MgLaSn (P63/mmc)

The starting structure is a calculated one from the Alexandria database (agm002375957).

We optimised the atoms and lattice with plane-wave r2SCAN in our DFT code, keeping the symmetry. For comparison we relaxed it with the hybrid HSE06 (our DFT code).

Computing times, on virtual CPUs of a shared AMD EPYC server
Method | k-points | One run
r2SCAN (our DFT code) | 9×9×5 | 32 s on 1 CPU
OFR2 (VASP) | 9×9×5 | not given
r2SCAN+SOC (our DFT code) | 9×9×5 | 44 s on 1 CPU
HSE06 (our DFT code) | 7×7×4 | 24 s on 4 CPUs
One run is the wall time to compute the 6-atom cell from scratch, at fixed geometry with those k-points, plus any analysis of its bands, orbitals and charges, which differs between methods.

The plasma energy is the unscreened one, from the bands' slopes on the Fermi surface, which was sampled on a fine grid of its own, and not on the k-mesh. It is not the plasmon's energy, which is shifted by transitions between bands. Among metals that have been measured, Drude fits to optical data mostly come within 10% of such values for simple and noble metals. They are up to about 40% lower for transition metals and their compounds, and lower still for strongly correlated ones. The mean over directions is a root mean square. The product ρλ of resistivity and mean free path follows from the Fermi surface alone, which was sampled on a fine grid of its own, and not on the k-mesh. It assumes one mean free path λ for all electrons, and gives neither ρ nor λ by itself. The smaller it is, the less resistivity a thin film's or wire's surfaces add. As a guide to real films it is rough: among metals that have been measured, fits to resistivity against thickness match it for some, and are larger for most, at times tenfold. The mean over directions is a harmonic one, and can be far from the value in any one direction: here the values in the basal plane and along c differ by a factor of up to 2.5. HSE06 tends to make a metal's bands too wide and its moments too large, so a GGA is often nearer to measurement.

Method | Formation energy (eV/atom) | Volume per atom (Å³) | Drude plasma energy (mean over directions), in eV | Resistivity times mean free path, ρλ (mean over directions), in 10⁻¹⁶ Ω m²
r2SCAN | −0.668 | 27.88 | 2.91 | 22.4
HSE06 | −0.702 | 27.64 | n/a | n/a

It has no band gap in r2SCAN. It has none in HSE06 either.

At 0 K, PBEsol in our DFT code finds an imaginary vibration in a supercell of 48 atoms, which may only come from too few k-points, though PBEsol in the program VASP finds no imaginary vibration at the zone centre.

data_MgLaSn
_symmetry_space_group_name_H-M 'P63/mmc'
_symmetry_Int_Tables_number 194
_cell_length_a 4.979
_cell_length_b 4.979
_cell_length_c 7.793
_cell_angle_alpha 90
_cell_angle_beta 90
_cell_angle_gamma 120
loop_
_atom_site_label
_atom_site_fract_x
_atom_site_fract_y
_atom_site_fract_z
Mg1 0.3333 0.6667 0.25
Sn1 0.6667 0.3333 0.25
La1 0 0 0